Relaxed structures: CdGeP2

In CdGeP2, one Cd atom in 8 was replaced by In or Tl. All runs used one cell of 32 atoms, in which the atoms and the lattice relaxed.

In substituting for Cd in CdGeP2 (I-42d), 1 in 8, relaxed in PBEsol (GPAW):
{"group": "I-4", "cell": {"a": 8.112, "c": 21.801}, "sites": [["Cd", "2b", 0, 0, 0.5], ["Cd", "2c", 0, 0.5, 0.25], ["Cd", "2d", 0, 0.5, 0.75], ["Cd", "8g", 0.2482, 0.2511, 0.3744], ["Ge", "4e", 0, 0, 0.2512], ["Ge", "4f", 0, 0.5, 0.0014], ["Ge", "8g", 0.2474, 0.2513, 0.1258], ["In", "2a", 0, 0, 0], ["P", "8g", 0.0132, 0.2356, 0.1884], ["P", "8g", 0.0136, 0.7351, 0.9369], ["P", "8g", 0.0145, 0.2379, 0.6869], ["P", "8g", 0.0146, 0.7369, 0.4371]]}

Tl substituting for Cd in CdGeP2 (I-42d), 1 in 8, relaxed in PBEsol (GPAW):
{"group": "I-4", "cell": {"a": 8.132, "c": 21.781}, "sites": [["Cd", "2b", 0, 0, 0.5], ["Cd", "2c", 0, 0.5, 0.25], ["Cd", "2d", 0, 0.5, 0.75], ["Cd", "8g", 0.2463, 0.2502, 0.3742], ["Ge", "4e", 0, 0, 0.2496], ["Ge", "4f", 0, 0.5, 0.0007], ["Ge", "8g", 0.2481, 0.7505, 0.374], ["P", "8g", 0.0134, 0.7289, 0.9351], ["P", "8g", 0.0139, 0.2357, 0.6881], ["P", "8g", 0.0142, 0.2362, 0.1875], ["P", "8g", 0.0153, 0.7366, 0.4377], ["Tl", "2a", 0, 0, 0]]}
